Relaxed structures: Au3Cu3Sn2

Shear strain was applied to Au3Cu3Sn2 between [001] and [100]. The strain is the decrease of the right angle between them, in hundredths of a radian. Indices refer to the conventional cell of the ordered crystal (Amm2). Only the atoms relaxed in the strained cells.

Au3Cu3Sn2 (Amm2), +1.12% shear strain between [001] and [100], relaxed in LDA:
{"group": "Cm", "cell": {"a": 10.099, "b": 6.019, "c": 4.239, "beta": 90.64}, "sites": [["Au", "2a", 0.3241, 0.5, 0.4983], ["Au", "4b", 0.4331, 0.2534, 0.0005], ["Cu", "2a", 0.1529, 0, 0.0013], ["Cu", "4b", 0.0876, 0.2081, 0.5018], ["Sn", "2a", 0.1584, 0.5, 0.9963], ["Sn", "2a", 0.3232, 0, 0.4994]]}

Au3Cu3Sn2 (Amm2), +2.25% shear strain between [001] and [100], relaxed in LDA:
{"group": "Cm", "cell": {"a": 10.1, "b": 6.019, "c": 4.239, "beta": 91.29}, "sites": [["Au", "2a", 0.3242, 0.5, 0.4967], ["Au", "4b", 0.4331, 0.2533, 0.001], ["Cu", "2a", 0.1527, 0, 0.0027], ["Cu", "4b", 0.0876, 0.2081, 0.5036], ["Sn", "2a", 0.1584, 0.5, 0.9926], ["Sn", "2a", 0.3232, 0, 0.4989]]}

Au3Cu3Sn2 (Amm2), +3.38% shear strain between [001] and [100], relaxed in LDA (doubtful):
{"group": "Cm", "cell": {"a": 10.101, "b": 6.019, "c": 4.24, "beta": 91.94}, "sites": [["Au", "2a", 0.3244, 0.5, 0.495], ["Au", "4b", 0.4331, 0.2531, 0.0014], ["Cu", "2a", 0.1524, 0, 0.0041], ["Cu", "4b", 0.0876, 0.2079, 0.5054], ["Sn", "2a", 0.1585, 0.5, 0.9889], ["Sn", "2a", 0.3232, 0, 0.4983]]}
